Relaxed structures: TaS2

In TaS2, one Ta atom in 9 was replaced by Cr, Y or In. All runs used one cell of 27 atoms, in which the atoms and the lattice relaxed.

Cr substituting for Ta in TaS2 (P-3m1), 1 in 9, spin-polarized, relaxed in r2SCAN+rVV10:
{"group": "R-3m", "cell": {"a": 10.122, "c": 17.803}, "sites": [["Cr", "3a", 0, 0, 0], ["S", "18h", 0.1083, 0.2167, 0.9169], ["S", "18h", 0.1094, 0.5547, 0.9157], ["S", "18h", 0.1107, 0.2215, 0.5819], ["Ta", "6c", 0, 0, 0.3327], ["Ta", "18f", 0, 0.33, 0]]}

Cr substituting for Ta in TaS2 (P-3m1), 1 in 9, spin-polarized, relaxed in rVV10:
{"group": "R-3m", "cell": {"a": 10.227, "c": 17.784}, "sites": [["Cr", "3a", 0, 0, 0], ["S", "18h", 0.1077, 0.2154, 0.9153], ["S", "18h", 0.1091, 0.5546, 0.9147], ["S", "18h", 0.1109, 0.2217, 0.5805], ["Ta", "6c", 0, 0, 0.3325], ["Ta", "18f", 0, 0.3282, 0]]}

Y substituting for Ta in TaS2 (P-3m1), 1 in 9, relaxed in r2SCAN+rVV10:
{"group": "R-3m", "cell": {"a": 10.32, "c": 17.788}, "sites": [["S", "18h", 0.0919, 0.5459, 0.5813], ["S", "18h", 0.1107, 0.2213, 0.2495], ["S", "18h", 0.1108, 0.2216, 0.5828], ["Ta", "6c", 0, 0, 0.3344], ["Ta", "18f", 0, 0.3363, 0], ["Y", "3a", 0, 0, 0]]}

Y substituting for Ta in TaS2 (P-3m1), 1 in 9, relaxed in rVV10:
{"group": "R-3m", "cell": {"a": 10.44, "c": 17.747}, "sites": [["S", "18h", 0.0924, 0.5462, 0.5803], ["S", "18h", 0.1106, 0.2212, 0.2479], ["S", "18h", 0.1107, 0.2214, 0.5814], ["Ta", "6c", 0, 0, 0.3342], ["Ta", "18f", 0, 0.3368, 0], ["Y", "3a", 0, 0, 0]]}

In substituting for Ta in TaS2 (P-3m1), 1 in 9, relaxed in r2SCAN+rVV10:
{"group": "R-3m", "cell": {"a": 10.294, "c": 17.702}, "sites": [["In", "3a", 0, 0, 0], ["S", "18h", 0.0974, 0.5487, 0.5829], ["S", "18h", 0.1105, 0.2209, 0.5828], ["S", "18h", 0.1105, 0.2211, 0.2479], ["Ta", "6c", 0, 0, 0.3327], ["Ta", "18f", 0, 0.339, 0]]}

In substituting for Ta in TaS2 (P-3m1), 1 in 9, relaxed in rVV10:
{"group": "R-3m", "cell": {"a": 10.437, "c": 17.626}, "sites": [["In", "3a", 0, 0, 0], ["S", "18h", 0.0953, 0.5477, 0.5822], ["S", "18h", 0.1101, 0.2203, 0.2459], ["S", "18h", 0.1104, 0.2208, 0.5815], ["Ta", "6c", 0, 0, 0.3325], ["Ta", "18f", 0, 0.3408, 0]]}
